Relaxed structures: Ga2AsSb

In Ga2AsSb, one Ga atom in 24 (site 4 of 8) was replaced by Al, Zn or Pb. All runs used one cell of 48 atoms, in which the atoms and the lattice relaxed.

Ga2AsSb (Cm), relaxed in r2SCAN:
{"group": "Cm", "cell": {"a": 7.234, "b": 4.179, "c": 27.42, "beta": 95.02}, "sites": [["As", "2a", 0.1555, 0.5, 0.9668], ["As", "2a", 0.1556, 0, 0.467], ["As", "2a", 0.2829, 0.5, 0.3491], ["As", "2a", 0.4056, 0.5, 0.7168], ["Ga", "2a", 0.1256, 0, 0.3769], ["Ga", "2a", 0.1257, 0.5, 0.8769], ["Ga", "2a", 0.2482, 0, 0.7445], ["Ga", "2a", 0.2532, 0.5, 0.2594], ["Ga", "2a", 0.3757, 0.5, 0.627], ["Ga", "2a", 0.3759, 0, 0.1273], ["Ga", "2a", 0.4981, 0.5, 0.9943], ["Ga", "2a", 0.4983, 0, 0.4948], ["Sb", "2a", 0.0306, 0.5, 0.5919], ["Sb", "2a", 0.0306, 0, 0.0918], ["Sb", "2a", 0.2806, 0, 0.8417], ["Sb", "2a", 0.4078, 0, 0.2238]]}

Ga2AsSb (Cm), relaxed in PBEsol:
{"group": "Cm", "cell": {"a": 7.218, "b": 4.169, "c": 27.325, "beta": 95.02}, "sites": [["As", "2a", 0.1556, 0.5, 0.9669], ["As", "2a", 0.1558, 0, 0.4673], ["As", "2a", 0.2832, 0.5, 0.3498], ["As", "2a", 0.4056, 0.5, 0.7166], ["Ga", "2a", 0.1257, 0, 0.377], ["Ga", "2a", 0.1257, 0.5, 0.8769], ["Ga", "2a", 0.2481, 0, 0.7441], ["Ga", "2a", 0.2534, 0.5, 0.2602], ["Ga", "2a", 0.3756, 0.5, 0.6267], ["Ga", "2a", 0.3759, 0, 0.1277], ["Ga", "2a", 0.498, 0, 0.4939], ["Ga", "2a", 0.4981, 0.5, 0.9943], ["Sb", "2a", 0.0304, 0.5, 0.5913], ["Sb", "2a", 0.0306, 0, 0.0918], ["Sb", "2a", 0.2805, 0, 0.8415], ["Sb", "2a", 0.408, 0, 0.2241]]}

Ga2AsSb (Cm), relaxed in HSE06:
{"group": "Cm", "cell": {"a": 7.237, "b": 4.185, "c": 27.381, "beta": 95.03}, "sites": [["As", "2a", 0.1555, 0.5, 0.9671], ["As", "2a", 0.1555, 0, 0.4669], ["As", "2a", 0.2826, 0.5, 0.3484], ["As", "2a", 0.4055, 0.5, 0.7169], ["Ga", "2a", 0.1255, 0, 0.3763], ["Ga", "2a", 0.1258, 0.5, 0.8767], ["Ga", "2a", 0.2485, 0, 0.7453], ["Ga", "2a", 0.2527, 0.5, 0.2581], ["Ga", "2a", 0.3758, 0.5, 0.6266], ["Ga", "2a", 0.376, 0, 0.1269], ["Ga", "2a", 0.4984, 0, 0.495], ["Ga", "2a", 0.4985, 0.5, 0.9955], ["Sb", "2a", 0.0306, 0.5, 0.592], ["Sb", "2a", 0.0308, 0, 0.0925], ["Sb", "2a", 0.2806, 0, 0.8422], ["Sb", "2a", 0.4075, 0, 0.2237]]}

Ga2AsSb (Cm), relaxed in r2SCANh:
{"group": "Cm", "cell": {"a": 7.213, "b": 4.164, "c": 27.283, "beta": 95.08}, "sites": [["As", "2a", 0.0938, 0, 0.2832], ["As", "2a", 0.2172, 0, 0.6515], ["As", "2a", 0.3437, 0, 0.033], ["As", "2a", 0.344, 0.5, 0.5332], ["Ga", "2a", 0.0009, 0, 0.0046], ["Ga", "2a", 0.0012, 0.5, 0.5051], ["Ga", "2a", 0.1249, 0.5, 0.873], ["Ga", "2a", 0.125, 0, 0.3734], ["Ga", "2a", 0.2474, 0, 0.7417], ["Ga", "2a", 0.251, 0.5, 0.2548], ["Ga", "2a", 0.3746, 0.5, 0.6237], ["Ga", "2a", 0.3749, 0, 0.1232], ["Sb", "2a", 0.0922, 0.5, 0.7762], ["Sb", "2a", 0.2198, 0.5, 0.1578], ["Sb", "2a", 0.4697, 0.5, 0.9076], ["Sb", "2a", 0.4698, 0, 0.408]]}

Al substituting for Ga (site 4 of 8) in Ga2AsSb (Cm), 1 in 24, relaxed in r2SCAN:
48
Lattice="-0.0031 7.2406 -0.0009 6.2659 3.6176 -0.0018 -2.0828 -1.2025 -27.3193" pbc="T T T"
Ga 0.005 2.417 -27.166
Ga 4.183 2.415 -27.168
Ga 2.093 6.036 -27.167
As 2.094 1.209 -26.414
As 0.003 4.83 -26.414
As 4.182 4.828 -26.415
Ga 2.095 1.21 -23.96
Ga 0.003 4.831 -23.96
Ga 4.182 4.828 -23.961
Sb 0.006 0.004 -23
Sb 2.091 3.623 -23.001
Sb 4.18 7.24 -23.001
Ga 0.009 0.005 -20.344
Ga 2.088 3.625 -20.344
Ga 4.18 7.236 -20.345
As 0.003 2.416 -19.58
As 4.181 2.414 -19.606
As 2.09 6.035 -19.581
Al 4.181 2.414 -17.154
Ga 0.003 2.416 -17.124
Ga 2.09 6.035 -17.125
Sb 2.088 1.206 -16.166
Sb 0.004 4.827 -16.166
Sb 4.179 4.831 -16.167
Ga 2.089 1.206 -13.515
Ga 0.003 4.828 -13.515
Ga 4.179 4.83 -13.516
As 0.002 0.001 -12.753
As 2.091 3.62 -12.754
As 4.178 7.241 -12.755
Ga 0.002 0.001 -10.295
Ga 2.09 3.621 -10.296
Ga 4.177 7.24 -10.297
As 0 2.414 -9.534
As 4.178 2.412 -9.535
As 2.088 6.034 -9.535
Ga 0.001 2.415 -7.086
Ga 4.18 2.413 -7.087
Ga 2.089 6.034 -7.087
Sb 2.088 1.206 -6.114
Sb -0.002 4.827 -6.114
Sb 4.176 4.825 -6.115
Ga 2.091 1.207 -3.477
Ga 0 4.828 -3.477
Ga 4.179 4.827 -3.478
Sb 0 0 -2.508
Sb 2.088 3.62 -2.508
Sb 4.175 7.239 -2.509

Al substituting for Ga (site 4 of 8) in Ga2AsSb (Cm), 1 in 24, relaxed in PBEsol:
48
Lattice="-0.0017 7.2226 -0.0009 6.2524 3.6099 -0.0019 -2.078 -1.1997 -27.2333" pbc="T T T"
Ga 0.006 2.411 -27.079
Ga 4.175 2.41 -27.082
Ga 2.089 6.022 -27.08
As 2.09 1.207 -26.334
As 0.004 4.819 -26.333
As 4.173 4.817 -26.334
Ga 2.091 1.207 -23.885
Ga 0.004 4.819 -23.885
Ga 4.174 4.816 -23.886
Sb 0.007 0.004 -22.921
Sb 2.087 3.615 -22.921
Sb 4.172 7.222 -22.922
Ga 0.01 0.006 -20.271
Ga 2.083 3.617 -20.272
Ga 4.172 7.218 -20.273
As 0.004 2.41 -19.514
As 4.173 2.409 -19.546
As 2.087 6.021 -19.515
Ga 0.003 2.41 -17.061
Al 4.172 2.409 -17.094
Ga 2.087 6.021 -17.062
Sb 2.083 1.203 -16.101
Sb 0.006 4.815 -16.101
Sb 4.171 4.821 -16.102
Ga 2.085 1.204 -13.453
Ga 0.004 4.816 -13.453
Ga 4.171 4.818 -13.454
As 0.002 0.001 -12.722
As 2.087 3.612 -12.723
As 4.17 7.224 -12.724
Ga 0.002 0.001 -10.263
Ga 2.086 3.612 -10.264
Ga 4.169 7.223 -10.265
As 0.001 2.408 -9.521
As 4.17 2.407 -9.521
As 2.085 6.019 -9.522
Ga 0.001 2.409 -7.083
Ga 4.17 2.408 -7.083
Ga 2.085 6.02 -7.084
Sb 2.085 1.204 -6.1
Sb 0 4.816 -6.1
Sb 4.169 4.815 -6.101
Ga 2.086 1.204 -3.475
Ga 0 4.815 -3.475
Ga 4.169 4.815 -3.476
Sb 0 0 -2.499
Sb 2.084 3.611 -2.499
Sb 4.168 7.222 -2.5

Al substituting for Ga (site 4 of 8) in Ga2AsSb (Cm), 1 in 24, relaxed in r2SCANh:
48
Lattice="-0.0027 7.2155 -0.0002 6.2448 3.6055 -0.0003 -2.0806 -1.2012 -27.1944" pbc="T T T"
Ga 0.003 2.407 -27.071
Ga 4.167 2.406 -27.072
Ga 2.083 6.014 -27.071
As 2.085 1.204 -26.3
As 0.001 4.812 -26.3
As 4.165 4.81 -26.3
Ga 2.083 1.203 -23.849
Ga -0.002 4.811 -23.849
Ga 4.163 4.808 -23.85
Sb 0.001 0 -22.908
Sb 2.078 3.607 -22.908
Sb 4.16 7.212 -22.908
Ga 0.005 0.003 -20.271
Ga 2.077 3.61 -20.271
Ga 4.162 7.209 -20.271
As -0.001 2.405 -19.491
As 4.163 2.404 -19.513
As 2.08 6.012 -19.492
Al 4.162 2.403 -17.062
Ga -0.002 2.405 -17.037
Ga 2.079 6.012 -17.037
Sb 2.076 1.198 -16.09
Sb 0 4.807 -16.09
Sb 4.16 4.812 -16.09
Ga 2.08 1.201 -13.453
Ga 0.001 4.809 -13.452
Ga 4.163 4.812 -13.453
As 0 0 -12.688
As 2.082 3.607 -12.688
As 4.162 7.215 -12.688
Ga 0.001 0.001 -10.23
Ga 2.082 3.608 -10.23
Ga 4.163 7.215 -10.23
As 0 2.406 -9.475
As 4.164 2.404 -9.474
As 2.081 6.013 -9.475
Ga 0 2.406 -7.023
Ga 4.164 2.404 -7.022
Ga 2.081 6.013 -7.023
Sb 2.082 1.202 -6.084
Sb -0.002 4.81 -6.084
Sb 4.162 4.809 -6.084
Ga 2.083 1.203 -3.455
Ga -0.001 4.811 -3.455
Ga 4.163 4.81 -3.455
Sb 0 0 -2.514
Sb 2.081 3.607 -2.514
Sb 4.162 7.214 -2.514

Zn substituting for Ga (site 4 of 8) in Ga2AsSb (Cm), 1 in 24, relaxed in r2SCAN:
48
Lattice="-0.0038 7.2096 -0.0011 6.2379 3.6015 -0.0023 -2.0717 -1.1961 -27.4014" pbc="T T T"
Ga 0.007 2.408 -27.255
Ga 4.166 2.405 -27.262
Ga 2.084 6.011 -27.256
As 2.088 1.205 -26.494
As 0.002 4.811 -26.494
As 4.164 4.806 -26.496
Ga 2.094 1.209 -24.037
Ga 0.003 4.815 -24.037
Ga 4.167 4.805 -24.038
Sb 4.161 7.203 -23.05
Sb 0.012 0.007 -23.048
Sb 2.077 3.61 -23.049
Ga -0.007 -0.004 -20.371
Ga 2.096 3.6 -20.372
Ga 4.161 7.225 -20.373
As 0.003 2.406 -19.61
As 4.163 2.404 -19.638
As 2.081 6.01 -19.611
Zn 4.164 2.404 -17.223
Ga 0.004 2.406 -17.135
Ga 2.082 6.01 -17.136
Sb 2.119 1.223 -16.213
Sb -0.035 4.829 -16.213
Sb 4.161 4.764 -16.215
Ga 2.073 1.197 -13.579
Ga 0.011 4.803 -13.58
Ga 4.161 4.818 -13.581
As -0.002 -0.001 -12.794
As 2.086 3.602 -12.795
As 4.159 7.215 -12.796
Ga 4.159 7.211 -10.351
Ga 0.001 0.001 -10.349
Ga 2.082 3.604 -10.35
As 0.001 2.404 -9.57
As 4.161 2.402 -9.567
As 2.079 6.008 -9.571
Ga 0.002 2.405 -7.135
Ga 4.162 2.403 -7.132
Ga 2.08 6.009 -7.136
Sb 2.08 1.201 -6.131
Sb -0.001 4.806 -6.131
Sb 4.158 4.806 -6.132
Ga 2.082 1.202 -3.503
Ga 0 4.806 -3.503
Ga 4.159 4.806 -3.504
Sb 0.001 0 -2.517
Sb 2.079 3.604 -2.514
Sb 4.157 7.208 -2.515

Zn substituting for Ga (site 4 of 8) in Ga2AsSb (Cm), 1 in 24, relaxed in PBEsol:
48
Lattice="-0.0036 7.1871 -0.0012 6.2187 3.5904 -0.0024 -2.0648 -1.1921 -27.38" pbc="T T T"
Ga 0.007 2.4 -27.226
Ga 4.154 2.398 -27.234
Ga 2.079 5.993 -27.227
As 2.082 1.202 -26.478
As 0.002 4.797 -26.478
As 4.152 4.791 -26.48
Ga 2.088 1.205 -24.03
Ga 0.002 4.8 -24.031
Ga 4.154 4.789 -24.032
Sb 0.013 0.007 -23.015
Sb 2.07 3.6 -23.016
Sb 4.149 7.18 -23.017
Ga -0.005 -0.003 -20.34
Ga 2.087 3.59 -20.341
Ga 4.149 7.2 -20.342
As 0.003 2.398 -19.587
As 4.15 2.396 -19.617
As 2.075 5.991 -19.589
Zn 4.151 2.397 -17.214
Ga 0.004 2.399 -17.115
Ga 2.076 5.991 -17.117
Sb 2.12 1.224 -16.2
Sb 4.148 4.741 -16.202
Sb -0.042 4.819 -16.201
Ga 2.068 1.194 -13.57
Ga 0.012 4.788 -13.571
Ga 4.149 4.803 -13.572
As -0.002 -0.001 -12.791
As 2.08 3.591 -12.791
As 4.147 7.193 -12.793
Ga 0.002 0.001 -10.347
Ga 2.076 3.594 -10.347
Ga 4.147 7.188 -10.348
As 0.001 2.397 -9.574
As 4.148 2.395 -9.571
As 2.073 5.99 -9.575
Ga 0.002 2.397 -7.142
Ga 4.15 2.396 -7.139
Ga 2.074 5.99 -7.143
Sb 2.074 1.198 -6.124
Sb 0 4.791 -6.124
Sb 4.146 4.791 -6.126
Ga 2.075 1.198 -3.502
Ga 0 4.791 -3.502
Ga 4.146 4.791 -3.504
Sb 0.001 0 -2.509
Sb 2.073 3.593 -2.505
Sb 4.144 7.186 -2.506

Zn substituting for Ga (site 4 of 8) in Ga2AsSb (Cm), 1 in 24, relaxed in HSE06:
48
Lattice="0.0001 7.2191 0.0004 6.252 3.6096 0.0008 -2.0866 -1.2047 -27.3902" pbc="T T T"
Ga -0.002 2.405 -27.267
Ga 4.166 2.405 -27.272
Ga 2.082 6.015 -27.266
As 2.084 1.203 -26.491
As -0.004 4.812 -26.491
As 4.166 4.809 -26.491
Ga 2.086 1.204 -24.027
Ga -0.007 4.814 -24.028
Ga 4.165 4.806 -24.027
Sb 0.005 0.003 -23.068
Sb 2.075 3.612 -23.068
Sb 4.166 7.21 -23.068
Ga -0.015 -0.009 -20.413
Ga 2.094 3.601 -20.413
Ga 4.166 7.232 -20.413
As 4.165 2.405 -19.663
As -0.003 2.405 -19.629
As 2.082 6.014 -19.628
Ga -0.002 2.405 -17.159
Zn 4.166 2.405 -17.247
Ga 2.082 6.015 -17.158
Sb 2.115 1.221 -16.19
Sb -0.034 4.831 -16.19
Sb 4.167 4.774 -16.189
Ga 2.073 1.197 -13.551
Ga 0.01 4.807 -13.551
Ga 4.168 4.825 -13.55
As -0.006 -0.004 -12.769
As 2.089 3.606 -12.768
As 4.167 7.225 -12.768
Ga -0.002 -0.001 -10.306
Ga 2.085 3.608 -10.306
Ga 4.167 7.22 -10.305
As -0.001 2.406 -9.537
As 4.167 2.406 -9.533
As 2.083 6.015 -9.537
Ga -0.001 2.406 -7.08
Ga 4.168 2.406 -7.077
Ga 2.083 6.016 -7.08
Sb 2.083 1.203 -6.12
Sb -0.001 4.812 -6.12
Sb 4.167 4.813 -6.119
Ga 2.085 1.204 -3.484
Ga 0 4.812 -3.484
Ga 4.168 4.814 -3.484
Sb 0 0 -2.53
Sb 2.084 3.609 -2.525
Sb 4.168 7.219 -2.525

Pb substituting for Ga (site 4 of 8) in Ga2AsSb (Cm), 1 in 24, relaxed in r2SCAN:
48
Lattice="0.0007 7.2902 -0.0012 6.3145 3.6457 -0.0023 -2.0972 -1.2108 -27.3935" pbc="T T T"
Ga 0.008 2.434 -27.273
Ga 4.217 2.435 -27.285
Ga 2.113 6.08 -27.274
As 2.116 1.221 -26.531
As 0.005 4.866 -26.532
As 4.217 4.861 -26.533
Ga 2.119 1.223 -24.08
Ga 0.001 4.868 -24.081
Ga 4.217 4.857 -24.082
Sb 0.018 0.01 -23.133
Sb 2.103 3.656 -23.134
Sb 4.218 7.283 -23.135
Ga 0.033 0.019 -20.481
Ga 2.084 3.664 -20.481
Ga 4.216 7.263 -20.482
As 4.217 2.434 -19.897
As 0.006 2.433 -19.694
As 2.111 6.079 -19.695
Ga 0.005 2.433 -17.238
Pb 4.215 2.434 -17.18
Ga 2.11 6.078 -17.239
Sb 1.933 1.116 -16.103
Sb 0.184 4.76 -16.103
Sb 4.215 5.069 -16.104
Ga 2.093 1.208 -13.422
Ga 0.017 4.853 -13.422
Ga 4.212 4.879 -13.423
As -0.01 -0.006 -12.728
As 2.121 3.64 -12.728
As 4.213 7.307 -12.729
Ga -0.006 -0.003 -10.244
Ga 2.115 3.642 -10.244
Ga 4.212 7.301 -10.246
As 0.002 2.431 -9.528
As 4.212 2.432 -9.508
As 2.107 6.077 -9.53
Ga 0.002 2.431 -7.07
Ga 4.212 2.432 -7.054
Ga 2.107 6.077 -7.072
Sb 2.105 1.215 -6.124
Sb 0.005 4.859 -6.124
Sb 4.211 4.865 -6.125
Ga 2.105 1.215 -3.482
Ga 0.003 4.858 -3.482
Ga 4.209 4.864 -3.483
Sb 0 0 -2.544
Sb 2.107 3.645 -2.537
Sb 4.211 7.293 -2.538

Pb substituting for Ga (site 4 of 8) in Ga2AsSb (Cm), 1 in 24, relaxed in PBEsol:
48
Lattice="0.0031 7.2694 -0.0014 6.3001 3.6374 -0.0028 -2.091 -1.2072 -27.3044" pbc="T T T"
Ga 0.01 2.428 -27.168
Ga 4.209 2.43 -27.18
Ga 2.111 6.064 -27.17
As 2.112 1.22 -26.453
As 0.009 4.853 -26.454
As 4.21 4.85 -26.455
Ga 2.115 1.221 -24.006
Ga 4.21 4.846 -24.008
Ga 0.005 4.855 -24.007
Sb 0.018 0.01 -23.058
Sb 2.102 3.646 -23.058
Sb 4.212 7.267 -23.06
Ga 0.034 0.02 -20.415
Ga 2.082 3.655 -20.415
Ga 4.209 7.245 -20.416
As 4.209 2.43 -19.826
As 0.009 2.427 -19.641
As 2.109 6.063 -19.643
Ga 0.006 2.426 -17.193
Ga 2.108 6.062 -17.194
Pb 4.206 2.428 -17.118
Sb 1.927 1.113 -16.049
Sb 0.188 4.746 -16.048
Sb 4.208 5.059 -16.049
Ga 2.09 1.207 -13.377
Ga 0.017 4.841 -13.376
Ga 4.204 4.864 -13.378
As -0.008 -0.005 -12.689
As 2.116 3.631 -12.69
As 4.206 7.286 -12.692
Ga -0.006 -0.003 -10.208
Ga 2.111 3.632 -10.208
Ga 4.204 7.281 -10.21
As 0.004 2.425 -9.507
As 4.203 2.426 -9.486
As 2.105 6.06 -9.509
Ga 0.002 2.424 -7.054
Ga 2.103 6.06 -7.056
Ga 4.201 2.426 -7.037
Sb 2.101 1.213 -6.1
Sb 0.009 4.846 -6.1
Sb 4.204 4.854 -6.101
Ga 2.098 1.211 -3.468
Ga 0.003 4.843 -3.468
Ga 4.199 4.85 -3.469
Sb 0 0 -2.525
Sb 2.103 3.635 -2.518
Sb 4.203 7.273 -2.52

Pb substituting for Ga (site 4 of 8) in Ga2AsSb (Cm), 1 in 24, relaxed in HSE06:
48
Lattice="-0.0003 7.2948 0.0002 6.317 3.6471 0.0003 -2.1067 -1.2163 -27.4967" pbc="T T T"
Ga -0.001 2.431 -27.374
Ga 4.21 2.431 -27.384
Ga 2.105 6.079 -27.374
As 2.108 1.217 -26.636
As -0.005 4.865 -26.637
As 4.21 4.858 -26.637
Ga 2.111 1.219 -24.177
Ga -0.007 4.866 -24.178
Ga 4.21 4.856 -24.178
Sb 0.009 0.005 -23.226
Sb 2.095 3.652 -23.226
Sb 4.21 7.283 -23.226
Ga 0.027 0.016 -20.573
Ga 2.077 3.663 -20.573
Ga 4.211 7.262 -20.573
As 4.21 2.431 -19.957
As -0.001 2.431 -19.771
As 2.105 6.078 -19.771
Ga -0.001 2.431 -17.303
Ga 2.105 6.078 -17.303
Pb 4.211 2.431 -17.245
Sb 1.939 1.119 -16.164
Sb 0.166 4.766 -16.163
Sb 4.21 5.055 -16.163
Ga 2.093 1.209 -13.477
Ga 0.012 4.856 -13.477
Ga 4.211 4.877 -13.477
As -0.011 -0.006 -12.772
As 2.115 3.641 -12.772
As 4.211 7.306 -12.772
Ga -0.008 -0.005 -10.283
Ga 2.113 3.643 -10.283
Ga 4.211 7.303 -10.283
As 0 2.431 -9.553
As 2.105 6.079 -9.553
As 4.211 2.431 -9.532
Ga 0 2.431 -7.085
Ga 4.211 2.432 -7.069
Ga 2.105 6.079 -7.085
Sb 2.103 1.214 -6.134
Sb 0.002 4.861 -6.134
Sb 4.211 4.866 -6.134
Ga 2.105 1.216 -3.488
Ga 0.001 4.861 -3.488
Ga 4.21 4.865 -3.488
Sb -0.001 -0.001 -2.547
Sb 2.106 3.647 -2.541
Sb 4.211 7.296 -2.541
